Relaxed structures: ScSb3Se2Te4

A uniaxial stress strained a sheet of ScSb3Se2Te4 in its plane, at right angles to a shortest lattice vector. Positive strain is tensile. The atoms and the rest of the lattice relaxed, so that the only stress is the imposed one.

A sheet of ScSb3Se2Te4, +1.2% uniaxial strain in its plane, at right angles to a shortest lattice vector, relaxed in PBE (VASP):
10
Lattice="7.4417 0 0 0 4.1543 0 0 0 19.982" pbc="T T F"
Te 2.324 0 6.533
Te 6.269 2.077 6.588
Sb 3.779 2.077 7.996
Sc 7.355 0 8.4
Se 1.052 2.077 9.894
Se 5.145 0 9.956
Sb 6.29 2.077 11.675
Sb 2.489 0 11.956
Te 0.063 0 13.543
Te 3.762 2.077 13.579

A sheet of ScSb3Se2Te4, +2.4% uniaxial strain in its plane, at right angles to a shortest lattice vector, relaxed in PBE (VASP):
10
Lattice="7.53 0 0 0 4.1473 0 0 0 19.982" pbc="T T F"
Te 2.35 0 6.559
Te 6.312 2.074 6.594
Sb 3.824 2.074 8.01
Sc 7.425 0 8.399
Se 1.039 2.074 9.888
Se 5.223 0 9.961
Sb 6.384 2.074 11.669
Sb 2.525 0 11.95
Te 0.095 0 13.529
Te 3.808 2.074 13.561

A sheet of ScSb3Se2Te4, +4.8% uniaxial strain in its plane, at right angles to a shortest lattice vector, relaxed in PBE (VASP):
10
Lattice="7.7064 0 0 0 4.1367 0 0 0 19.982" pbc="T T F"
Te 2.41 0 6.616
Te 6.401 2.068 6.6
Sb 3.921 2.068 8.039
Sc 7.562 0 8.395
Se 1.005 2.068 9.873
Se 5.38 0 9.969
Sb 6.574 2.068 11.656
Sb 2.596 0 11.94
Te 0.16 0 13.499
Te 3.889 2.068 13.53

A sheet of ScSb3Se2Te4, +4.8% uniaxial strain in its plane, at right angles to a shortest lattice vector, other dimensions held, relaxed in PBE (VASP):
10
Lattice="7.7064 0 0 0 4.1609 0 0 0 19.982" pbc="T T F"
Te 2.421 0 6.63
Te 6.407 2.08 6.609
Sb 3.928 2.08 8.048
Sc 7.566 0 8.398
Se 1.003 2.08 9.872
Se 5.384 0 9.969
Sb 6.57 2.08 11.653
Sb 2.589 0 11.932
Te 0.152 0 13.49
Te 3.877 2.08 13.518
